Relaxed structures: LiLa2AuO2Se2

One point defect at a time was put into LiLa2AuO2Se2: Au vacancy; Se-on-Au antisite. The perfect cell has 32 atoms. Its lattice was held, and the atoms relaxed.

A neutral Au vacancy in LiLa2AuO2Se2 (P-4m2), 32-atom cell, relaxed in r2SCAN (VASP):
{"group": "I-4m2", "cell": {"a": 8.24, "c": 18.203}, "sites": [["Au", "2b", 0, 0, 0.5], ["Au", "4f", 0, 0.5, 0.0051], ["La", "8i", 0, 0.2465, 0.8144], ["La", "8i", 0, 0.2552, 0.3179], ["Li", "8g", 0.2364, 0.2364, 0], ["O", "2c", 0, 0.5, 0.25], ["O", "2d", 0, 0.5, 0.75], ["O", "4e", 0, 0, 0.2536], ["O", "8h", 0.2494, 0.2506, 0.25], ["Se", "8i", 0, 0.2445, 0.0923], ["Se", "8i", 0, 0.2529, 0.5883]]}

A neutral Au vacancy in LiLa2AuO2Se2 (P-4m2), 32-atom cell, relaxed in PBEsol (VASP):
{"group": "I-4m2", "cell": {"a": 8.167, "c": 17.856}, "sites": [["Au", "2c", 0, 0.5, 0.25], ["Au", "4e", 0, 0, 0.2457], ["La", "8i", 0, 0.2449, 0.0688], ["La", "8i", 0, 0.2534, 0.5653], ["Li", "8h", 0.2385, 0.2615, 0.75], ["O", "2a", 0, 0, 0], ["O", "2b", 0, 0, 0.5], ["O", "4f", 0, 0.5, 0.0034], ["O", "8g", 0.2495, 0.2495, 0], ["Se", "8i", 0, 0.2476, 0.3398], ["Se", "8i", 0, 0.2556, 0.8426]]}

A neutral Se-on-Au antisite in LiLa2AuO2Se2 (P-4m2), 32-atom cell, spin-polarized, relaxed in r2SCAN (VASP):
32
Lattice="0 8.2402 0 -8.2402 0 0 4.1201 4.1201 9.1016" pbc="T T T"
Au -2.53 1.689 0.026
Li -4.192 4.082 0.042
Li -0.001 3.82 0.119
Li -0.117 7.933 0.131
Li -4.257 8.038 0.089
Se -1.939 4.157 1.717
Se -1.967 8.276 1.76
Se -6.014 4.268 1.852
Se -6.073 8.265 1.854
La -4.048 2.176 3.376
La 0.065 2.169 3.366
La -4.05 6.254 3.402
La 0.076 6.251 3.383
O 0.042 8.365 4.542
O -6.127 2.204 4.561
O -1.996 2.191 4.572
O -4.056 4.218 4.587
O 0.044 4.225 4.581
O -6.124 6.3 4.578
O -1.986 6.291 4.587
O -4.059 8.366 4.553
La -2.014 8.377 5.74
La 2.087 8.393 5.734
La 2.085 4.247 5.771
La -2.021 4.25 5.806
Se -4.234 6.375 7.238
Se 0.098 6.434 7.291
Se -4.126 10.446 7.355
Se -0.016 10.442 7.405
Se -2.536 5.551 8.88
Au -2.399 9.799 9.008
Au 1.901 9.949 8.974

A neutral Se-on-Au antisite in LiLa2AuO2Se2 (P-4m2), 32-atom cell, spin-polarized, relaxed in PBEsol (VASP):
32
Lattice="0 8.1674 0 -8.1674 0 0 4.0837 4.0837 8.928" pbc="T T T"
Au -2.13 1.954 0.023
Li -4.092 8.166 0.005
Li -8.132 4.023 0.061
Li -4.12 4.038 0.057
Li -0.08 7.873 0.14
Se -2 4.091 1.686
Se -2.016 8.171 1.681
Se -6.069 4.18 1.812
Se -6.013 8.126 1.786
La -4.062 2.116 3.293
La 0.019 2.114 3.261
La -4.066 6.159 3.305
La 0.03 6.157 3.302
O 0.001 8.248 4.449
O -6.12 2.134 4.468
O -2.019 2.117 4.478
O -4.061 4.138 4.509
O 0 4.137 4.495
O -2.02 6.187 4.507
O 2.052 6.208 4.494
O -4.062 8.25 4.467
La 2.027 8.278 5.647
La -2.037 4.153 5.718
La 2.038 4.164 5.675
La -2.029 8.256 5.652
Se -4.261 6.334 7.113
Se 0.08 6.25 7.215
Se -4.102 10.272 7.262
Se -0.01 10.301 7.275
Se -2.489 5.51 8.68
Au -2.085 9.904 8.839
Au 1.969 10.085 8.913
